Relaxed structures: MgAu3Cu

In MgAu3Cu, one Mg atom in 6 was replaced by Li, Sn or Pb. All runs used one cell of 30 atoms, in which the atoms and the lattice relaxed.

MgAu3Cu (C2/c), relaxed in HSE06:
{"group": "C2/c", "cell": {"a": 4.834, "b": 14.656, "c": 4.827, "beta": 106.35}, "sites": [["Au", "4e", 0, 0.0562, 0.75], ["Au", "4e", 0, 0.2508, 0.75], ["Au", "4e", 0, 0.4458, 0.75], ["Cu", "4e", 0, 0.3534, 0.25], ["Mg", "4e", 0, 0.1514, 0.25]]}

Li substituting for Mg in MgAu3Cu (C2/c), 1 in 6, relaxed in r2SCAN:
30
Lattice="5.7742 0 -4.5507 -1.2813 -7.4483 -4.583 -1.2813 7.4483 -4.583" pbc="T T T"
Au 2.923 -0.852 -12.568
Mg 2.409 -2.308 -10.287
Au 0.069 -0.835 -10.311
Au 2.409 0.867 -10.287
Mg 4.207 -5.177 -8.015
Au 1.818 -3.75 -7.989
Cu -0.478 -2.17 -8.012
Cu 4.224 -2.217 -7.991
Au 1.895 -0.852 -8.007
Au -0.478 0.821 -8.012
Au 4.264 0.856 -7.995
Mg 1.892 2.272 -7.977
Au -0.478 3.702 -8.012
Au 4.281 3.698 -8.003
Cu 1.875 5.232 -8.001
Au -0.988 -3.73 -5.775
Cu 1.342 -5.241 -5.708
Au 3.69 -3.706 -5.705
Mg 1.341 -2.257 -5.716
Au -1.026 -0.835 -5.713
Au 3.69 -0.813 -5.705
Au 1.319 0.873 -5.681
Cu -1.018 2.207 -5.734
Cu 3.69 2.192 -5.705
Au 1.313 3.718 -5.667
Mg -1.016 5.191 -5.726
Au 0.803 -0.865 -3.429
Au 3.117 0.856 -3.414
Li 0.803 2.251 -3.429
Au 0.287 0.873 -1.178

Li substituting for Mg in MgAu3Cu (C2/c), 1 in 6, relaxed in PBEsol:
30
Lattice="5.9237 0 -4.6731 -1.1776 -7.2853 -4.5325 -1.1776 7.2853 -4.5325" pbc="T T T"
Au 3.257 -0.824 -12.59
Mg 2.676 -2.252 -10.304
Au 0.318 -0.798 -10.263
Au 2.676 0.834 -10.304
Mg 4.434 -5.065 -8.081
Cu 4.448 -2.14 -8.061
Au 4.48 0.813 -8.067
Au 4.498 3.616 -8.075
Au 2.032 -3.669 -8
Cu -0.285 -2.122 -7.967
Au 2.096 -0.824 -8.018
Au -0.285 0.788 -7.967
Mg 2.097 2.22 -7.994
Au -0.285 3.624 -7.967
Cu 2.082 5.145 -8.014
Au 3.854 -3.623 -5.771
Au 3.854 -0.776 -5.771
Cu 3.854 2.124 -5.771
Cu 1.487 -5.146 -5.723
Au -0.855 -3.646 -5.72
Mg 1.489 -2.203 -5.723
Au -0.889 -0.798 -5.671
Au 1.47 0.841 -5.695
Cu -0.881 2.14 -5.679
Au 1.462 3.64 -5.682
Mg -0.883 5.082 -5.679
Au 3.228 0.813 -3.475
Au 0.892 -0.828 -3.435
Li 0.892 2.194 -3.435
Au 0.314 0.841 -1.174

Li substituting for Mg in MgAu3Cu (C2/c), 1 in 6, relaxed in HSE06:
30
Lattice="5.9396 0 -4.6819 -1.2231 -7.385 -4.5946 -1.2231 7.385 -4.5946" pbc="T T T"
Au 3.189 -0.833 -12.713
Mg 2.62 -2.263 -10.403
Au 0.239 -0.813 -10.381
Au 2.62 0.839 -10.403
Mg 4.41 -5.149 -8.14
Au 1.996 -3.715 -8.083
Cu -0.35 -2.158 -8.062
Cu 4.426 -2.18 -8.119
Au 2.052 -0.833 -8.093
Au -0.35 0.803 -8.062
Au 4.458 0.829 -8.127
Mg 2.053 2.236 -8.072
Au -0.35 3.672 -8.062
Au 4.468 3.67 -8.129
Cu 2.038 5.205 -8.093
Cu 1.459 -5.206 -5.775
Au -0.914 -3.696 -5.788
Au 3.843 -3.677 -5.809
Mg 1.457 -2.228 -5.779
Au 3.843 -0.793 -5.809
Cu -0.935 2.179 -5.755
Cu 3.843 2.163 -5.809
Mg -0.933 5.157 -5.751
Au -0.938 -0.813 -5.743
Au 1.439 0.851 -5.749
Au 1.437 3.689 -5.742
Au 0.873 -0.84 -3.468
Au 3.228 0.829 -3.491
Li 0.873 2.221 -3.468
Au 0.307 0.851 -1.187

Sn substituting for Mg in MgAu3Cu (C2/c), 1 in 6, relaxed in r2SCAN:
30
Lattice="5.9467 0 -4.6957 -1.2436 -7.3768 -4.6323 -1.2436 7.3768 -4.6323" pbc="T T T"
Au 3.17 -0.822 -12.834
Mg 2.595 -2.149 -10.47
Au 2.595 0.812 -10.47
Au 2.595 3.68 -10.47
Au 0.176 -0.811 -10.442
Au 2.136 -3.668 -8.197
Cu 4.411 -2.16 -8.153
Au 4.411 0.79 -8.184
Mg 2.003 2.194 -8.165
Cu 2.022 5.217 -8.155
Mg 4.43 -5.183 -8.143
Cu -0.379 -2.089 -8.122
Au 2.019 -0.822 -8.106
Au -0.379 0.798 -8.122
Au -0.379 3.631 -8.122
Au 4.297 3.709 -8.111
Au 1.528 3.733 -5.924
Cu 1.464 -5.23 -5.797
Mg 1.441 -2.28 -5.823
Au -0.933 -0.811 -5.803
Au 3.838 -0.821 -5.838
Au 1.431 0.834 -5.801
Cu -0.978 2.147 -5.815
Cu 3.838 2.119 -5.838
Mg -0.955 5.097 -5.79
Au -1.042 -3.644 -5.689
Au 0.865 -0.918 -3.49
Au 3.265 0.79 -3.492
Sn 0.865 2.397 -3.49
Au 0.298 0.834 -1.179

Sn substituting for Mg in MgAu3Cu (C2/c), 1 in 6, relaxed in PBEsol:
30
Lattice="6.0212 0 -4.7513 -1.1676 -7.284 -4.5712 -1.1676 7.284 -4.5712" pbc="T T T"
Au 3.383 -0.811 -12.76
Mg 2.764 -2.14 -10.42
Au 0.355 -0.786 -10.354
Au 2.764 0.808 -10.42
Au 2.249 -3.633 -8.153
Cu 4.541 -2.129 -8.155
Au 4.537 0.764 -8.177
Mg 4.561 -5.107 -8.146
Au 2.146 -0.811 -8.081
Mg 2.136 2.177 -8.123
Au 4.447 3.651 -8.117
Cu 2.156 5.155 -8.114
Cu -0.246 -2.063 -8.045
Au -0.246 0.784 -8.045
Au -0.246 3.597 -8.045
Au 1.61 3.684 -5.878
Cu 1.548 -5.169 -5.78
Au 3.932 -3.64 -5.849
Mg 1.534 -2.243 -5.796
Au 3.932 -0.793 -5.849
Au 1.529 0.812 -5.784
Cu 3.932 2.094 -5.849
Au -0.847 -0.786 -5.736
Cu -0.872 2.115 -5.738
Mg -0.859 5.041 -5.722
Au -0.935 -3.6 -5.64
Au 0.921 -0.883 -3.473
Au 3.327 0.764 -3.521
Sn 0.921 2.335 -3.473
Au 0.314 0.812 -1.163

Sn substituting for Mg in MgAu3Cu (C2/c), 1 in 6, relaxed in HSE06:
30
Lattice="6.0408 0 -4.7775 -1.1999 -7.3799 -4.6328 -1.1999 7.3799 -4.6328" pbc="T T T"
Au 3.336 -0.816 -12.894
Mg 2.731 -2.175 -10.532
Au 0.309 -0.809 -10.474
Au 2.731 0.818 -10.532
Au 4.525 0.778 -8.259
Mg 4.55 -5.174 -8.221
Au 2.206 -3.673 -8.228
Cu 4.531 -2.174 -8.236
Au 2.125 -0.816 -8.171
Mg 2.112 2.206 -8.211
Au 4.455 3.707 -8.204
Cu 2.131 5.206 -8.195
Cu -0.29 -2.11 -8.144
Au -0.29 0.802 -8.144
Au -0.29 3.655 -8.144
Au 3.931 -3.684 -5.9
Mg 1.52 -2.247 -5.854
Au 3.931 -0.802 -5.9
Au 1.505 0.813 -5.855
Cu 3.931 2.132 -5.9
Au 1.577 3.725 -5.928
Cu 1.529 -5.217 -5.842
Au -0.889 -0.809 -5.814
Cu -0.909 2.163 -5.812
Mg -0.899 5.133 -5.801
Au -0.956 -3.655 -5.727
Au 0.91 -0.888 -3.511
Au 3.336 0.778 -3.54
Sn 0.91 2.321 -3.511
Au 0.316 0.813 -1.167

Pb substituting for Mg in MgAu3Cu (C2/c), 1 in 6, relaxed in r2SCAN:
30
Lattice="6.0413 0 -4.7627 -1.2232 -7.3548 -4.6477 -1.2232 7.3548 -4.6477" pbc="T T T"
Au 3.306 -0.841 -12.923
Mg 2.696 -2.089 -10.544
Au 0.235 -0.789 -10.519
Au 2.696 0.79 -10.544
Au 2.696 3.654 -10.544
Au 2.332 -3.659 -8.309
Mg 4.559 -5.203 -8.196
Cu 4.54 -2.103 -8.193
Cu -0.324 -1.957 -8.162
Au 2.086 -0.841 -8.164
Au -0.324 0.791 -8.162
Au 4.481 0.771 -8.244
Mg 2.057 2.152 -8.244
Au -0.324 3.615 -8.162
Cu 2.076 5.252 -8.247
Au 4.284 3.696 -8.131
Au 1.661 3.738 -6.057
Mg 1.479 -2.313 -5.88
Au 3.919 -0.835 -5.896
Au 1.512 0.812 -5.862
Cu -0.96 2.09 -5.856
Cu 3.919 2.088 -5.896
Cu 1.534 -5.264 -5.82
Au -0.884 -0.789 -5.805
Mg -0.905 5.042 -5.796
Au -1.086 -3.617 -5.619
Au 0.899 -0.907 -3.515
Au 3.358 0.771 -3.548
Pb 0.899 2.486 -3.515
Au 0.286 0.812 -1.167

Pb substituting for Mg in MgAu3Cu (C2/c), 1 in 6, relaxed in PBEsol:
30
Lattice="6.0969 0 -4.8031 -1.1537 -7.2716 -4.5846 -1.1537 7.2716 -4.5846" pbc="T T T"
Au 3.49 -0.825 -12.833
Mg 2.842 -2.078 -10.479
Au 2.842 0.791 -10.479
Au 2.842 3.625 -10.479
Au 0.395 -0.767 -10.414
Au 2.413 -3.624 -8.253
Mg 4.663 -5.129 -8.186
Cu 4.643 -2.086 -8.186
Au 4.591 0.747 -8.224
Mg 2.175 2.143 -8.187
Cu 2.195 5.185 -8.188
Cu -0.206 -1.96 -8.078
Au 2.194 -0.825 -8.125
Au -0.206 0.782 -8.078
Au -0.206 3.585 -8.078
Au 4.425 3.648 -8.12
Au 1.728 3.693 -5.991
Au 3.996 -0.812 -5.895
Cu 3.996 2.066 -5.895
Cu 1.604 -5.2 -5.796
Mg 1.559 -2.277 -5.844
Au 1.594 0.792 -5.833
Cu -0.863 2.071 -5.775
Au -0.808 -0.767 -5.741
Mg -0.818 4.994 -5.726
Au -0.986 -3.578 -5.58
Au 3.401 0.747 -3.565
Au 0.947 -0.879 -3.493
Pb 0.947 2.417 -3.493
Au 0.3 0.792 -1.153

Pb substituting for Mg in MgAu3Cu (C2/c), 1 in 6, relaxed in HSE06:
30
Lattice="6.1238 0 -4.837 -1.1826 -7.3612 -4.6474 -1.1826 7.3612 -4.6474" pbc="T T T"
Au 3.461 -0.829 -12.97
Mg 2.819 -2.118 -10.599
Au 2.819 0.804 -10.599
Au 2.819 3.673 -10.599
Au 0.359 -0.785 -10.542
Mg 4.66 -5.186 -8.272
Au 2.372 -3.66 -8.33
Cu 4.64 -2.128 -8.276
Au 4.58 0.757 -8.311
Mg 2.161 2.175 -8.279
Cu 2.181 5.233 -8.275
Cu -0.243 -2.02 -8.18
Au 2.177 -0.829 -8.227
Au -0.243 0.795 -8.18
Au -0.243 3.639 -8.18
Au 4.448 3.701 -8.22
Au 4.002 -0.821 -5.951
Cu 4.002 2.108 -5.951
Au 1.693 3.734 -6.044
Cu 1.587 -5.24 -5.863
Mg 1.554 -2.274 -5.905
Au 1.581 0.788 -5.912
Cu -0.89 2.122 -5.851
Au -0.845 -0.785 -5.819
Mg -0.857 5.087 -5.808
Au -0.997 -3.627 -5.669
Au 3.423 0.757 -3.592
Au 0.94 -0.885 -3.533
Pb 0.94 2.388 -3.533
Au 0.298 0.788 -1.154
